Relaxed structures: InGa3TeSe3

One point defect at a time was put into InGa3TeSe3: Ga vacancy (next to 1 Ga and 3 Se); In-on-Te antisite. The perfect cell has 32 atoms. Its lattice was held, and the atoms relaxed.

InGa3TeSe3 (P3m1), relaxed in r2SCAN+D3(BJ) (our DFT code):
{"group": "P3m1", "cell": {"a": 3.901, "c": 16.554}, "sites": [["Ga", "1a", 0, 0, 0.6834], ["Ga", "1a", 0, 0, 0.8297], ["Ga", "1c", "2/3", "1/3", 0.3293], ["In", "1c", "2/3", "1/3", 0.1716], ["Se", "1a", 0, 0, 0.0917], ["Se", "1a", 0, 0, 0.3957], ["Se", "1c", "2/3", "1/3", 0.8954], ["Te", "1c", "2/3", "1/3", 0.6032]]}

InGa3TeSe3 (P3m1), relaxed in rVV10 (our DFT code):
{"group": "P3m1", "cell": {"a": 4.0, "c": 16.469}, "sites": [["Ga", "1a", 0, 0, 0.6817], ["Ga", "1a", 0, 0, 0.8319], ["Ga", "1c", "2/3", "1/3", 0.331], ["In", "1c", "2/3", "1/3", 0.1695], ["Se", "1a", 0, 0, 0.0882], ["Se", "1a", 0, 0, 0.3986], ["Se", "1c", "2/3", "1/3", 0.899], ["Te", "1c", "2/3", "1/3", 0.6001]]}

InGa3TeSe3 (P3m1), relaxed in r2SCAN+D3(BJ)-ATM (our DFT code):
{"group": "P3m1", "cell": {"a": 3.906, "c": 16.638}, "sites": [["Ga", "1b", "1/3", "2/3", 0.6711], ["Ga", "1c", "2/3", "1/3", 0.1706], ["Ga", "1c", "2/3", "1/3", 0.3163], ["In", "1b", "1/3", "2/3", 0.8281], ["Se", "1b", "1/3", "2/3", 0.1053], ["Se", "1c", "2/3", "1/3", 0.6051], ["Se", "1c", "2/3", "1/3", 0.9076], ["Te", "1b", "1/3", "2/3", 0.396]]}

InGa3TeSe3 (P3m1), relaxed in LDA (CP2K):
{"group": "P3m1", "cell": {"a": 3.869, "c": 16.237}, "sites": [["Ga", "1b", "1/3", "2/3", 0.1696], ["Ga", "1b", "1/3", "2/3", 0.3175], ["Ga", "1c", "2/3", "1/3", 0.67], ["In", "1c", "2/3", "1/3", 0.8289], ["Se", "1b", "1/3", "2/3", 0.6017], ["Se", "1b", "1/3", "2/3", 0.9108], ["Se", "1c", "2/3", "1/3", 0.1019], ["Te", "1c", "2/3", "1/3", 0.3995]]}

A neutral In-on-Te antisite in InGa3TeSe3 (P3m1), 32-atom cell, spin-polarized, relaxed in r2SCAN+D3(BJ) (our DFT code):
{"group": "P3m1", "cell": {"a": 7.802, "c": 16.554}, "sites": [["Ga", "1a", 0, 0, 0.6696], ["Ga", "1c", "2/3", "1/3", 0.1706], ["Ga", "1c", "2/3", "1/3", 0.3173], ["Ga", "3d", 0.0001, 0.5, 0.6677], ["Ga", "3d", 0.1589, 0.3177, 0.3175], ["Ga", "3d", 0.1653, 0.3307, 0.1698], ["In", "1a", 0, 0, 0.4193], ["In", "1a", 0, 0, 0.8272], ["In", "3d", 0.0007, 0.5003, 0.8258], ["Se", "1a", 0, 0, 0.1015], ["Se", "1c", "2/3", "1/3", 0.6019], ["Se", "1c", "2/3", "1/3", 0.9054], ["Se", "3d", 0.1655, 0.3309, 0.6014], ["Se", "3d", 0.1672, 0.3343, 0.9063], ["Se", "3d", 0.5005, 0.0009, 0.1045], ["Te", "3d", 0.0025, 0.5012, 0.3959]]}

A neutral In-on-Te antisite in InGa3TeSe3 (P3m1), 32-atom cell, spin-polarized, relaxed in rVV10 (our DFT code):
{"group": "P3m1", "cell": {"a": 7.999, "c": 16.469}, "sites": [["Ga", "1a", 0, 0, 0.6702], ["Ga", "1c", "2/3", "1/3", 0.1685], ["Ga", "1c", "2/3", "1/3", 0.3191], ["Ga", "3d", 0.1564, 0.3129, 0.3193], ["Ga", "3d", 0.1646, 0.3292, 0.1667], ["Ga", "3d", 0.5003, 0.0007, 0.6651], ["In", "1a", 0, 0, 0.43], ["In", "1a", 0, 0, 0.8314], ["In", "3d", 0.0011, 0.5005, 0.8275], ["Se", "1a", 0, 0, 0.0958], ["Se", "1c", "2/3", "1/3", 0.5982], ["Se", "1c", "2/3", "1/3", 0.9081], ["Se", "3d", 0.1643, 0.3285, 0.5983], ["Se", "3d", 0.1679, 0.3359, 0.9102], ["Se", "3d", 0.5007, 0.0014, 0.1005], ["Te", "3d", 0.0033, 0.5017, 0.3984]]}

A neutral In-on-Te antisite in InGa3TeSe3 (P3m1), 32-atom cell, spin-polarized, relaxed in r2SCAN+D3(BJ)-ATM (our DFT code):
{"group": "P3m1", "cell": {"a": 7.812, "c": 16.638}, "sites": [["Ga", "1a", 0, 0, 0.6696], ["Ga", "1c", "2/3", "1/3", 0.171], ["Ga", "1c", "2/3", "1/3", 0.3171], ["Ga", "3d", 0.0001, 0.5, 0.668], ["Ga", "3d", 0.1597, 0.3193, 0.3173], ["Ga", "3d", 0.1655, 0.331, 0.1703], ["In", "1a", 0, 0, 0.4177], ["In", "1a", 0, 0, 0.8266], ["In", "3d", 0.0006, 0.5003, 0.8254], ["Se", "1a", 0, 0, 0.1027], ["Se", "1c", "2/3", "1/3", 0.6025], ["Se", "1c", "2/3", "1/3", 0.9044], ["Se", "3d", 0.1656, 0.3311, 0.6019], ["Se", "3d", 0.1671, 0.3342, 0.9053], ["Se", "3d", 0.5005, 0.001, 0.1053], ["Te", "3d", 0.0022, 0.5011, 0.3956]]}

A neutral In-on-Te antisite in InGa3TeSe3 (P3m1), 32-atom cell, spin-polarized, relaxed in LDA (CP2K):
{"group": "P3m1", "cell": {"a": 7.738, "c": 16.237}, "sites": [["Ga", "1a", 0, 0, 0.6687], ["Ga", "1c", "2/3", "1/3", 0.1718], ["Ga", "1c", "2/3", "1/3", 0.3201], ["Ga", "3d", 0.0002, 0.5001, 0.6637], ["Ga", "3d", 0.1543, 0.3086, 0.3208], ["Ga", "3d", 0.1641, 0.3282, 0.1709], ["In", "1a", 0, 0, 0.4305], ["In", "1a", 0, 0, 0.8277], ["In", "3d", 0.0016, 0.5008, 0.8238], ["Se", "1a", 0, 0, 0.0989], ["Se", "1c", "2/3", "1/3", 0.597], ["Se", "1c", "2/3", "1/3", 0.9048], ["Se", "3d", 0.1638, 0.3275, 0.5963], ["Se", "3d", 0.1679, 0.3359, 0.9074], ["Se", "3d", 0.5002, 0.0003, 0.1043], ["Te", "3d", 0.004, 0.502, 0.3992]]}
